Relaxed structures: CuScO2

Films of CuScO2 with (11-20) faces were cut to different thicknesses. Each has the bulk's composition, and bare surfaces. The in-plane lattice was held at the bulk's, and all atoms relaxed.

The (11-20) surface of CuScO2 (P63/mmc), 4.9 Å film, relaxed in PBE (VASP):
24
Lattice="11.4634 0 0 0 5.6279 0 0 0 16.2493" pbc="T T F"
O 6.76 1.094 6.566
Cu 8.598 1.13 6.646
O 10.435 1.094 6.566
Sc 0 2.814 6.632
Sc 5.732 2.814 6.632
O 1.028 4.534 6.566
Cu 2.866 4.498 6.646
O 4.703 4.534 6.566
Sc 0 0 8.125
Sc 5.732 0 8.125
O 1.039 1.893 8.125
O 4.692 1.893 8.125
Cu 2.866 2.111 8.125
Cu 8.598 3.517 8.125
O 6.771 3.735 8.125
O 10.424 3.735 8.125
Cu 8.598 1.13 9.603
Sc 0 2.814 9.617
Sc 5.732 2.814 9.617
Cu 2.866 4.498 9.603
O 6.76 1.094 9.684
O 10.435 1.094 9.684
O 1.028 4.534 9.684
O 4.703 4.534 9.684

The (11-20) surface of CuScO2 (P63/mmc), 6.5 Å film, relaxed in PBE (VASP):
32
Lattice="11.4634 0 0 0 5.6279 0 0 0 17.8739" pbc="T T F"
O 6.765 1.103 6.521
O 10.43 1.103 6.521
O 1.033 4.525 6.521
O 4.698 4.525 6.521
Cu 8.598 1.112 6.619
Cu 2.866 4.516 6.619
Sc 0 2.814 6.767
Sc 5.732 2.814 6.767
Sc 0 0 7.908
Sc 5.732 0 7.908
O 1.03 1.854 8.173
O 4.702 1.854 8.173
O 6.762 3.774 8.173
O 10.433 3.774 8.173
Cu 2.866 1.896 8.251
Cu 8.598 3.732 8.251
Cu 8.598 0.918 9.623
Cu 2.866 4.71 9.623
O 6.762 0.96 9.701
O 10.433 0.96 9.701
O 1.03 4.668 9.701
O 4.702 4.668 9.701
Sc 0 2.814 9.966
Sc 5.732 2.814 9.966
Sc 0 0 11.107
Sc 5.732 0 11.107
Cu 2.866 1.702 11.255
Cu 8.598 3.926 11.255
O 1.033 1.711 11.353
O 4.698 1.711 11.353
O 6.765 3.917 11.353
O 10.43 3.917 11.353

The (11-20) surface of CuScO2 (P63/mmc), 8.1 Å film, relaxed in PBE (VASP):
40
Lattice="11.4634 0 0 0 5.6279 0 0 0 19.4986" pbc="T T F"
O 6.766 1.094 6.558
Cu 8.598 1.119 6.639
O 10.429 1.094 6.558
O 1.035 4.534 6.558
Cu 2.866 4.509 6.639
O 4.697 4.534 6.558
Sc 0 2.814 6.68
Sc 5.732 2.814 6.68
Sc 0 0 8.021
Sc 5.732 0 8.021
O 1.034 1.88 8.128
O 4.697 1.88 8.128
O 6.766 3.748 8.128
O 10.429 3.748 8.128
Cu 2.866 2.002 8.199
Cu 8.598 3.626 8.199
O 6.74 0.942 9.749
O 10.455 0.942 9.749
Cu 8.598 1.006 9.749
Sc 0 2.814 9.749
Sc 5.732 2.814 9.749
Cu 2.866 4.622 9.749
O 1.008 4.685 9.749
O 4.723 4.685 9.749
Cu 2.866 2.002 11.299
Cu 8.598 3.626 11.299
O 1.034 1.88 11.371
O 4.697 1.88 11.371
O 6.766 3.748 11.371
O 10.429 3.748 11.371
Sc 0 0 11.477
Sc 5.732 0 11.477
Sc 0 2.814 12.818
Sc 5.732 2.814 12.818
O 6.766 1.094 12.94
Cu 8.598 1.119 12.86
O 10.429 1.094 12.94
O 1.035 4.534 12.94
Cu 2.866 4.509 12.86
O 4.697 4.534 12.94
